Relaxed structures: Ti2N

In Ti2N, one Ti atom in 20 was replaced by Na or Sb. All runs used one cell of 30 atoms, in which the atoms and the lattice relaxed.

Na substituting for Ti in Ti2N (I41/amd), 1 in 20, relaxed in r2SCAN:
30
Lattice="2.0571 6.2549 4.447 -6.1778 2.0871 -4.447 -6.1778 2.0871 4.447" pbc="T T T"
N -4.119 2.061 -2.229
Ti -6.178 2.087 -2.116
Ti -4.145 2.115 -0.181
Ti -4.127 6.198 -0.163
N -6.178 2.087 -0.073
N -2.054 2.086 -0.006
N -6.177 6.262 -0.016
Ti -10.208 4.163 0.181
Ti -6.213 4.159 0.192
Ti -2.06 4.171 0.174
Ti -2.106 2.089 2.043
Ti -10.275 6.201 2.037
Ti -6.201 6.315 2.037
Ti -2.014 6.253 2.043
Na -6.178 2.087 2.248
N -2.06 4.171 2.219
N -6.181 4.283 2.243
N -6.18 8.368 2.218
Ti 0.01 4.119 2.378
Ti -8.224 4.185 2.395
Ti -4.131 4.223 2.378
Ti -8.252 8.331 2.395
Ti -6.171 4.231 4.284
Ti -2.06 4.171 4.26
Ti -6.154 8.314 4.266
N -4.121 4.167 4.431
N -8.244 8.343 4.441
Ti -4.086 6.27 4.639
Ti -0.09 6.266 4.628
N -4.117 6.146 6.69

Na substituting for Ti in Ti2N (I41/amd), 1 in 20, relaxed in PBEsol:
30
Lattice="2.0465 6.2232 4.4044 -6.1462 2.0765 -4.4044 -6.1462 2.0765 4.4044" pbc="T T T"
N -4.097 2.049 -2.209
Ti -6.146 2.077 -2.097
Ti -4.124 2.101 -0.179
Ti -4.105 6.161 -0.162
N -6.146 2.077 -0.063
N -2.046 2.077 -0.006
N -6.145 6.23 -0.015
Ti -10.167 4.142 0.175
Ti -6.18 4.142 0.186
Ti -2.05 4.15 0.169
Ti -2.089 2.078 2.025
Ti -10.229 6.167 2.018
Ti -2.01 6.221 2.025
Ti -6.163 6.286 2.018
Na -6.146 2.077 2.246
N -2.05 4.15 2.196
N -6.15 4.261 2.218
N -6.149 8.328 2.196
Ti 0.009 4.097 2.355
Ti -8.184 4.172 2.37
Ti -4.109 4.203 2.355
Ti -8.208 8.281 2.37
Ti -2.05 4.15 4.222
Ti -6.141 4.215 4.242
Ti -6.122 8.275 4.225
N -4.101 4.146 4.389
N -8.2 8.299 4.399
Ti -4.066 6.234 4.591
Ti -0.079 6.234 4.579
N -4.096 6.116 6.622

Sb substituting for Ti in Ti2N (I41/amd), 1 in 20, relaxed in r2SCAN:
30
Lattice="2.0397 6.3588 4.459 -6.1466 2.1287 -4.459 -6.1466 2.1287 4.459" pbc="T T T"
N -4.085 2.049 -2.248
Ti -6.147 2.129 -2.172
N -6.147 2.129 -0.241
Ti -4.13 2.106 -0.174
Ti -4.126 6.238 -0.162
N -2.042 2.157 -0.011
N -6.168 6.347 -0.017
Ti -10.314 4.229 0.13
Ti -6.171 4.193 0.247
Ti -2.053 4.244 0.175
Ti -1.988 2.15 2.02
Ti -10.182 6.243 1.998
Ti -2.119 6.338 2.02
Ti -6.219 6.502 1.998
N -2.053 4.244 2.216
N -6.169 8.568 2.211
N -6.151 4.596 2.308
Ti -8.171 4.162 2.385
Ti -4.129 4.187 2.376
Ti 0.022 4.3 2.376
Ti -8.23 8.583 2.385
Sb -6.147 2.129 2.601
Ti -2.053 4.244 4.241
Ti -6.128 4.378 4.297
Ti -6.124 8.51 4.285
N -4.085 4.269 4.442
N -8.212 8.46 4.448
Ti 0.061 6.387 4.589
Ti -4.083 6.423 4.706
N -4.103 6.02 6.767

Sb substituting for Ti in Ti2N (I41/amd), 1 in 20, relaxed in PBEsol:
30
Lattice="2.0324 6.312 4.407 -6.1129 2.1092 -4.407 -6.1129 2.1092 4.407" pbc="T T T"
N -4.064 2.042 -2.223
Ti -6.113 2.109 -2.124
N -6.113 2.109 -0.164
Ti -4.107 2.078 -0.178
Ti -4.093 6.188 -0.156
N -2.036 2.132 -0.008
N -6.127 6.309 -0.013
Ti -10.263 4.197 0.136
Ti -6.131 4.19 0.199
Ti -2.04 4.211 0.161
Ti -1.972 2.132 2.01
Ti -10.144 6.206 1.992
Ti -2.109 6.289 2.01
Ti -6.162 6.434 1.992
N -2.04 4.211 2.183
N -6.118 4.49 2.242
N -6.129 8.489 2.184
Ti -4.103 4.171 2.348
Ti 0.023 4.251 2.348
Ti -8.129 4.154 2.358
Ti -8.177 8.486 2.358
Sb -6.113 2.109 2.564
Ti -2.04 4.211 4.201
Ti -6.086 8.452 4.229
Ti -6.1 4.342 4.251
N -4.067 4.222 4.394
N -8.157 8.398 4.399
Ti 0.069 6.333 4.543
Ti -4.062 6.34 4.606
N -4.076 6.041 6.649
